Relaxed structures: TiTaNbC3

The amount of Sc in TiTaNbC3 was varied, by putting it in place of one Ta atom (site 2 of 2) in cells of 36 and 24 atoms. In each cell the atoms and the lattice relaxed.

TiTaNbC3 (P-3m1), relaxed in PBEsol (VASP):
{"group": "P-3m1", "cell": {"a": 3.114, "c": 15.212}, "sites": [["C", "2c", 0, 0, 0.2454], ["C", "2d", "1/3", "2/3", 0.416], ["C", "2d", "1/3", "2/3", 0.9163], ["Nb", "2d", "1/3", "2/3", 0.6702], ["Ta", "1a", 0, 0, 0], ["Ta", "1b", 0, 0, 0.5], ["Ti", "2d", "1/3", "2/3", 0.1659]]}

Sc substituting for Ta (site 2 of 2) in TiTaNbC3 (P-3m1), 16.7% Sc, relaxed in PBEsol (VASP):
{"group": "P-31m", "cell": {"a": 5.4, "c": 15.221}, "sites": [["C", "2e", 0, 0, 0.2443], ["C", "4h", "1/3", "2/3", 0.2454], ["C", "6k", 0, 0.3332, 0.9166], ["C", "6k", 0, 0.3369, 0.4145], ["Nb", "6k", 0, 0.3306, 0.671], ["Sc", "1b", 0, 0, 0.5], ["Ta", "1a", 0, 0, 0], ["Ta", "2c", "1/3", "2/3", 0], ["Ta", "2d", "1/3", "2/3", 0.5], ["Ti", "6k", 0, 0.333, 0.1656]]}

Sc substituting for Ta (site 2 of 2) in TiTaNbC3 (P-3m1), 25% Sc, relaxed in PBEsol (VASP):
{"group": "P-3m1", "cell": {"a": 3.118, "c": 30.567}, "sites": [["C", "2c", 0, 0, 0.1291], ["C", "2c", 0, 0, 0.3734], ["C", "2d", "1/3", "2/3", 0.2096], ["C", "2d", "1/3", "2/3", 0.4582], ["C", "2d", "1/3", "2/3", 0.707], ["C", "2d", "1/3", "2/3", 0.9542], ["Nb", "2d", "1/3", "2/3", 0.0866], ["Nb", "2d", "1/3", "2/3", 0.5846], ["Sc", "1a", 0, 0, 0], ["Ta", "1b", 0, 0, 0.5], ["Ta", "2c", 0, 0, 0.2513], ["Ti", "2d", "1/3", "2/3", 0.3337], ["Ti", "2d", "1/3", "2/3", 0.831]]}
